Relaxed structures: LaCoO3

In LaCoO3, one Co atom in 8 was replaced by Fe, Ni or Sn. All runs used one cell of 40 atoms, in which the atoms and the lattice relaxed.

Fe substituting for Co in LaCoO3 (R-3c), 1 in 8, spin-polarized, relaxed in PBEsol (our DFT code):
{"group": "R-3", "cell": {"a": 10.812, "c": 12.944}, "sites": [["Co", "3b", 0, 0, 0.5], ["Co", "9d", 0, 0.5, 0.5], ["Co", "9e", 0, 0.5, 0], ["Fe", "3a", 0, 0, 0], ["La", "6c", 0, 0, 0.254], ["La", "18f", 0.0011, 0.5011, 0.7514], ["O", "18f", 0.0022, 0.7784, 0.7472], ["O", "18f", 0.0037, 0.7245, 0.2466], ["O", "18f", 0.0539, 0.8873, 0.4166], ["O", "18f", 0.0644, 0.1685, 0.9164]]}

Ni substituting for Co in LaCoO3 (R-3c), 1 in 8, spin-polarized, relaxed in PBEsol (our DFT code):
{"group": "R-3", "cell": {"a": 10.813, "c": 12.914}, "sites": [["Co", "3b", 0, 0, 0.5], ["Co", "9d", 0, 0.5, 0.5], ["Co", "9e", 0, 0.5, 0], ["La", "6c", 0, 0, 0.2482], ["La", "18f", 0.0002, 0.4998, 0.2506], ["Ni", "3a", 0, 0, 0], ["O", "18f", 0.0015, 0.2777, 0.7485], ["O", "18f", 0.0016, 0.2238, 0.2483], ["O", "18f", 0.0563, 0.1693, 0.9161], ["O", "18f", 0.0583, 0.8915, 0.4164]]}

Sn substituting for Co in LaCoO3 (R-3c), 1 in 8, spin-polarized, relaxed in PBEsol (our DFT code):
{"group": "R-3", "cell": {"a": 10.923, "c": 13.091}, "sites": [["Co", "3b", 0, 0, 0.5], ["Co", "9d", 0, 0.5, 0.5], ["Co", "9e", 0, 0.5, 0], ["La", "6c", 0, 0, 0.2528], ["La", "18f", 0.0141, 0.5124, 0.2509], ["O", "18f", 0.0055, 0.2236, 0.2408], ["O", "18f", 0.0136, 0.2835, 0.7399], ["O", "18f", 0.043, 0.1711, 0.9128], ["O", "18f", 0.0686, 0.903, 0.418], ["Sn", "3a", 0, 0, 0]]}

Sn substituting for Co in LaCoO3 (R-3c), 1 in 8, spin-polarized, relaxed in r2SCAN (VASP):
{"group": "R-3", "cell": {"a": 11.016, "c": 13.264}, "sites": [["Co", "3b", 0, 0, 0.5], ["Co", "9d", 0, 0.5, 0.5], ["Co", "9e", 0, 0.5, 0], ["La", "6c", 0, 0, 0.2521], ["La", "18f", 0.0127, 0.5104, 0.2515], ["O", "18f", 0.0026, 0.2209, 0.242], ["O", "18f", 0.0142, 0.2863, 0.7416], ["O", "18f", 0.0426, 0.1694, 0.9133], ["O", "18f", 0.0662, 0.9014, 0.4188], ["Sn", "3a", 0, 0, 0]]}
